Relaxed structures: BaZnO2

Biaxial strain was applied to BaZnO2 in the (001) plane. Positive strain is tensile. Indices refer to the conventional cell of the ordered crystal (Cmcm). The atoms and the rest of the lattice relaxed, so that the only stress is the imposed one.

BaZnO2 (Cmcm), relaxed in LDA (VASP):
{"group": "Cmcm", "cell": {"a": 3.413, "b": 11.788, "c": 5.84}, "sites": [["Ba", "4c", 0, 0.3731, 0.75], ["O", "4a", 0, 0, 0], ["O", "4c", 0, 0.3065, 0.25], ["Zn", "4c", 0, 0.1089, 0.75]]}

BaZnO2 (Cmcm), -0.5% biaxial strain in the (001) plane, relaxed in HSE06 (VASP):
{"group": "Cmcm", "cell": {"a": 3.459, "b": 11.921, "c": 5.998}, "sites": [["Ba", "4c", 0, 0.3739, 0.75], ["O", "4a", 0, 0, 0], ["O", "4c", 0, 0.3063, 0.25], ["Zn", "4c", 0, 0.1083, 0.75]]}

BaZnO2 (Cmcm), -0.5% biaxial strain in the (001) plane, relaxed in PBEsol (Quantum ESPRESSO):
{"group": "Cmcm", "cell": {"a": 3.446, "b": 11.864, "c": 5.938}, "sites": [["Ba", "4c", 0, 0.3734, 0.25], ["O", "4a", 0, 0, 0], ["O", "4c", 0, 0.3065, 0.75], ["Zn", "4c", 0, 0.1087, 0.25]]}

BaZnO2 (Cmcm), -0.5% biaxial strain in the (001) plane, relaxed in r2SCAN (VASP):
{"group": "Cmcm", "cell": {"a": 3.462, "b": 11.931, "c": 5.976}, "sites": [["Ba", "4c", 0, 0.373, 0.75], ["O", "4a", 0, 0, 0], ["O", "4c", 0, 0.3079, 0.25], ["Zn", "4c", 0, 0.1075, 0.75]]}

BaZnO2 (Cmcm), -0.5% biaxial strain in the (001) plane, relaxed in LDA (VASP):
{"group": "Cmcm", "cell": {"a": 3.396, "b": 11.729, "c": 5.862}, "sites": [["Ba", "4c", 0, 0.3731, 0.75], ["O", "4a", 0, 0, 0], ["O", "4c", 0, 0.306, 0.25], ["Zn", "4c", 0, 0.1088, 0.75]]}

BaZnO2 (Cmcm), -0.5% biaxial strain in the (001) plane, relaxed in WC (SIESTA):
{"group": "Cmcm", "cell": {"a": 3.447, "b": 11.899, "c": 5.922}, "sites": [["Ba", "4c", 0, 0.3742, 0.75], ["O", "4a", 0, 0, 0], ["O", "4c", 0, 0.3054, 0.25], ["Zn", "4c", 0, 0.1092, 0.75]]}

BaZnO2 (Cmcm), -1% biaxial strain in the (001) plane, relaxed in HSE06 (VASP):
{"group": "Cmcm", "cell": {"a": 3.442, "b": 11.861, "c": 6.018}, "sites": [["Ba", "4c", 0, 0.3739, 0.25], ["O", "4a", 0, 0, 0], ["O", "4c", 0, 0.3058, 0.75], ["Zn", "4c", 0, 0.1083, 0.25]]}

BaZnO2 (Cmcm), -1% biaxial strain in the (001) plane, relaxed in PBEsol (Quantum ESPRESSO):
{"group": "Cmcm", "cell": {"a": 3.428, "b": 11.805, "c": 5.961}, "sites": [["Ba", "4c", 0, 0.3734, 0.75], ["O", "4a", 0, 0, 0], ["O", "4c", 0, 0.306, 0.25], ["Zn", "4c", 0, 0.1087, 0.75]]}

BaZnO2 (Cmcm), -1% biaxial strain in the (001) plane, relaxed in r2SCAN (VASP):
{"group": "Cmcm", "cell": {"a": 3.445, "b": 11.871, "c": 5.998}, "sites": [["Ba", "4c", 0, 0.3729, 0.75], ["O", "4a", 0, 0, 0], ["O", "4c", 0, 0.3074, 0.25], ["Zn", "4c", 0, 0.1075, 0.75]]}

BaZnO2 (Cmcm), -1% biaxial strain in the (001) plane, relaxed in LDA (VASP):
{"group": "Cmcm", "cell": {"a": 3.379, "b": 11.67, "c": 5.884}, "sites": [["Ba", "4c", 0, 0.3731, 0.25], ["O", "4a", 0, 0, 0], ["O", "4c", 0, 0.3056, 0.75], ["Zn", "4c", 0, 0.1088, 0.25]]}

BaZnO2 (Cmcm), -1% biaxial strain in the (001) plane, relaxed in WC (SIESTA):
{"group": "Cmcm", "cell": {"a": 3.43, "b": 11.839, "c": 5.944}, "sites": [["Ba", "4c", 0, 0.3742, 0.25], ["O", "4a", 0, 0, 0], ["O", "4c", 0, 0.3049, 0.75], ["Zn", "4c", 0, 0.1092, 0.25]]}

BaZnO2 (Cmcm), -1.5% biaxial strain in the (001) plane, relaxed in HSE06 (VASP) (doubtful: two programs disagree under PBEsol):
{"group": "Cmcm", "cell": {"a": 3.425, "b": 11.801, "c": 6.039}, "sites": [["Ba", "4c", 0, 0.3739, 0.75], ["O", "4a", 0, 0, 0], ["O", "4c", 0, 0.3053, 0.25], ["Zn", "4c", 0, 0.1083, 0.75]]}

BaZnO2 (Cmcm), -1.5% biaxial strain in the (001) plane, relaxed in PBEsol (Quantum ESPRESSO) (doubtful: two programs disagree under PBEsol):
{"group": "Cmcm", "cell": {"a": 3.411, "b": 11.745, "c": 5.984}, "sites": [["Ba", "4c", 0, 0.3735, 0.75], ["O", "4a", 0, 0, 0], ["O", "4c", 0, 0.3056, 0.25], ["Zn", "4c", 0, 0.1086, 0.75]]}

BaZnO2 (Cmcm), -1.5% biaxial strain in the (001) plane, relaxed in r2SCAN (VASP) (doubtful: two programs disagree under PBEsol):
{"group": "Cmcm", "cell": {"a": 3.427, "b": 11.811, "c": 6.02}, "sites": [["Ba", "4c", 0, 0.373, 0.75], ["O", "4a", 0, 0, 0], ["O", "4c", 0, 0.307, 0.25], ["Zn", "4c", 0, 0.1075, 0.75]]}

BaZnO2 (Cmcm), -1.5% biaxial strain in the (001) plane, relaxed in LDA (VASP):
{"group": "Cmcm", "cell": {"a": 3.361, "b": 11.611, "c": 5.908}, "sites": [["Ba", "4c", 0, 0.3732, 0.75], ["O", "4a", 0, 0, 0], ["O", "4c", 0, 0.3051, 0.25], ["Zn", "4c", 0, 0.1087, 0.75]]}

BaZnO2 (Cmcm), -1.5% biaxial strain in the (001) plane, relaxed in WC (SIESTA):
{"group": "Cmcm", "cell": {"a": 3.412, "b": 11.78, "c": 5.965}, "sites": [["Ba", "4c", 0, 0.3742, 0.75], ["O", "4a", 0, 0, 0], ["O", "4c", 0, 0.3045, 0.25], ["Zn", "4c", 0, 0.1091, 0.75]]}

BaZnO2 (Cmcm), -1.5% biaxial strain in the (001) plane, other dimensions held, relaxed in HSE06 (VASP):
{"group": "Cmcm", "cell": {"a": 3.425, "b": 11.801, "c": 5.977}, "sites": [["Ba", "4c", 0, 0.3739, 0.75], ["O", "4a", 0, 0, 0], ["O", "4c", 0, 0.3051, 0.25], ["Zn", "4c", 0, 0.1088, 0.75]]}

BaZnO2 (Cmcm), -1.5% biaxial strain in the (001) plane, other dimensions held, relaxed in PBEsol (Quantum ESPRESSO):
{"group": "Cmcm", "cell": {"a": 3.411, "b": 11.745, "c": 5.917}, "sites": [["Ba", "4c", 0, 0.3734, 0.75], ["O", "4a", 0, 0, 0], ["O", "4c", 0, 0.3055, 0.25], ["Zn", "4c", 0, 0.1092, 0.75]]}

BaZnO2 (Cmcm), -1.5% biaxial strain in the (001) plane, other dimensions held, relaxed in r2SCAN (VASP):
{"group": "Cmcm", "cell": {"a": 3.427, "b": 11.811, "c": 5.954}, "sites": [["Ba", "4c", 0, 0.3729, 0.75], ["O", "4a", 0, 0, 0], ["O", "4c", 0, 0.3068, 0.25], ["Zn", "4c", 0, 0.108, 0.75]]}

BaZnO2 (Cmcm), -1.5% biaxial strain in the (001) plane, other dimensions held, relaxed in LDA (VASP):
{"group": "Cmcm", "cell": {"a": 3.361, "b": 11.611, "c": 5.84}, "sites": [["Ba", "4c", 0, 0.3732, 0.75], ["O", "4a", 0, 0, 0], ["O", "4c", 0, 0.3049, 0.25], ["Zn", "4c", 0, 0.1093, 0.75]]}

BaZnO2 (Cmcm), -1.5% biaxial strain in the (001) plane, other dimensions held, relaxed in WC (SIESTA):
{"group": "Cmcm", "cell": {"a": 3.412, "b": 11.78, "c": 5.902}, "sites": [["Ba", "4c", 0, 0.3742, 0.75], ["O", "4a", 0, 0, 0], ["O", "4c", 0, 0.3043, 0.25], ["Zn", "4c", 0, 0.1096, 0.75]]}
